YFeGa (P4/nmm)

YFeGa was modelled from YFeGe (P4/nmm) by replacing Ge by Ga.

Method
VASP relaxed the cell in PBEsol, with PBE PAW potentials (Fe, Ga_d, Y_sv), a 500 eV cutoff, Gaussian smearing of 0.1 eV. That geometry also served for the hybrid HSE06 (VASP). A copy was also relaxed with the machine-learned potential MACE-MPA-0 and r2SCAN (GPAW).

Computing times, on virtual CPUs of a shared Intel Xeon server
Method | k-points | One run
PBEsol (VASP) | 9×9×6 | not given
r2SCAN (GPAW) | 9×9×6 | 2.6 min on 6 CPUs
MS0 (VASP) | 9×9×6 | not given
HSE06 (VASP) | 8×8×6 | not given
MACE-MPA-0 | n/a | under 1 s on 1 CPU
PBEsol+DMFT (w2dynamics) | 10×10×6 | not given
One run is the wall time to compute the 6-atom cell from scratch, at fixed geometry with those k-points, plus any analysis of its bands, orbitals and charges, which differs between methods. HSE06 (VASP) takes its exact exchange from every second k-point along each axis. DMFT's k-points and times are for primitive cells, which can have fewer atoms, and one run covers its bands and all the iterations of its loop.

The properties listed below are for a state with no moment on Fe. HSE06 tends to make a metal's bands too wide and its moments too large, so a GGA is often nearer to measurement. The density of states is a broadened average over interpolated bands, and can be 20% or more from the value at the Fermi level itself. A review of the runs doubts the density of states and formation energy from r2SCAN (GPAW), MS0 (VASP) and HSE06 (VASP), as a missing or small moment may come from starting with too little spin, or none.

Structure
The crystal is tetragonal, P4/nmm (No. 129, origin choice 1), with a = 4.183 Å, c = 6.278 Å. Its sites are Fe 2a (0, 0, 0); Ga 2c (0, 1/2, 0.191); Y 2c (1/2, 0, 0.298).

Properties
Property | Method and value
Formation energy (eV/atom) | PBEsol gives −0.361, MACE-MPA-0 gives −0.336, r2SCAN gives −0.189
Volume per atom (Å³) | PBEsol gives 18.31, MACE-MPA-0 gives 19.11, r2SCAN gives 18.94
Density of states at E_F (states/eV per atom) | PBEsol gives 0.80, HSE06 gives 0.32, r2SCAN gives 0.57

It has no band gap in PBEsol, and the states at the Fermi level are mainly Fe d. It has none in HSE06 either. Dynamical mean-field theory (PBEsol+DMFT in w2dynamics; U = 6.6 eV and J = 0.82 eV on Fe d) describes the paramagnet at 600 K. Such results depend on U and J. The paramagnet is a Fermi liquid. It has a mass enhancement of 1.4 and no large unscreened d moment.

Stability
At 0 K, MACE-MPA-0 finds it unstable against strain.